Crystal record: InAl2NAs2 (Imm2)

This crystal was built from InAl2PAs2 (Imm2; itself made from AlAs by substitution) by replacing P by N.

How was it computed?
PBE: plane-wave DFT (VASP), gave the structure
PET-OMat-S: machine-learned potential, relaxed for itself

Computing times, on virtual CPUs of a shared server
Method | k-points | One run
PBE (VASP) | 10×10×10 | 4.5 min on 1 CPU
PET-OMat-S | n/a | under 1 s on 1 CPU
One run is the wall time to compute the 6-atom cell from scratch, at fixed geometry with those k-points, plus any analysis of its bands, orbitals and charges, which differs between methods.

The density of states is a broadened average over interpolated bands, and can be 20% or more from the value at the Fermi level itself. The orbitals' densities at the program's own Fermi level add up to more than the PBE density of states. Two such values in three are over 10% too low, and some by half.

Where are the atoms?
The crystal is orthorhombic (Imm2). Its primitive cell in JSON:
{"lattice_angstrom": [[-3.7751, 0.0, 0.0], [0.0, 3.9656, 0.0], [-1.8875, 1.9828, -8.1094]], "species": ["Al", "Al", "N", "As", "As", "In"], "fractional": [[0.3284, 0.3284, 0.3432], [0.6462, 0.6462, 0.7076], [0.0979, 0.5979, 0.8042], [0.4162, 0.9162, 0.1675], [0.7347, 0.2347, 0.5305], [0.0265, 0.0265, 0.9469]]}

What does the calculation predict?
Property | PBE | PET-OMat-S
Formation energy (eV/atom) | −0.279 | −0.299
Volume per atom (Å³) | 20.23 | 20.25
Bulk modulus (GPa) | n/a | 81
Density of states at E_F (states/eV per atom) | 0.05 | n/a

It has no band gap in PBE, and the states at the Fermi level are mainly As p.

What is known of its stability?
At 0 K, PET-OMat-S finds no imaginary vibration in a supercell of 24 atoms.